Computed properties of Al3In3Se2S4 (P1)

Al3In3Se2S4 was derived from YInSe2 (R3m) by replacing 66.7% of the Se by S in an ordered pattern, then replacing Y by Al.

The geometry is from PBEsol (our DFT code, 420 eV cutoff). Single-point runs followed with G0W0@r2SCAN (VASP).

Computing times, on virtual CPUs of a shared AMD EPYC server
Method | k-points | One run
PBEsol (our DFT code) | 4×4×3 | 69 s on 1 CPU
PBE0 (VASP) | 2×2×2 | not given
HSE06 (VASP) | 2×2×2 | not given
G0W0@r2SCAN (VASP) | 3×3×2 | not given
evGW0@r2SCAN (VASP) | 2×2×2 | not given
One run is the wall time to compute the 12-atom cell from scratch, at fixed geometry with those k-points, plus any analysis of its bands, orbitals and charges, which differs between methods.

The G0W0@r2SCAN k-mesh misses a band edge, which was reached by a step of 0.40 eV along the PBEsol bands. The formation energy's elemental references include the S8 molecule.

The crystal is triclinic (P1). Its primitive cell in POSCAR format:
Al3In3Se2S4
1.0
-5.3504 -3.0832 -0.0044
5.3438 -3.0717 -0.0054
1.7781 1.0441 7.6849
S Se Al In
4 2 3 3
Direct
0.2793 0.3343 0.8323
0.5964 0.9999 0.8182
0.731 0.6781 0.1682
0.0519 0.3363 0.1628
0.9358 0.6709 0.807
0.3911 0.9994 0.1895
0.9829 0.011 0.9902
0.3445 0.6665 0.0031
0.6662 0.3325 0.0029
0.8443 0.0112 0.4342
0.1844 0.6423 0.538
0.4877 0.3176 0.5397

Property | Method and value
Band gap (eV) | PBEsol gives 0.26, G0W0@r2SCAN gives 0.79
Formation energy (eV/atom) | PBEsol gives −0.740
Volume per atom (Å³) | PBEsol gives 21.07
Bulk modulus (GPa) | PBEsol gives 34

The self-consistent evGW0@r2SCAN in the program VASP gives a band gap of 0.73 eV. PBE0 typically makes a semiconductor's gap 0.5 eV too wide. The hybrid PBE0 in the program VASP disagrees on the band gap, giving 1.42 eV. r2SCAN in the program VASP has no result, as its relaxation didn't settle in 14 steps. The hybrid HSE06 in our DFT code has no result, as its relaxation didn't settle in 14 steps.

At 0 K, PBEsol finds no imaginary vibration at the zone centre.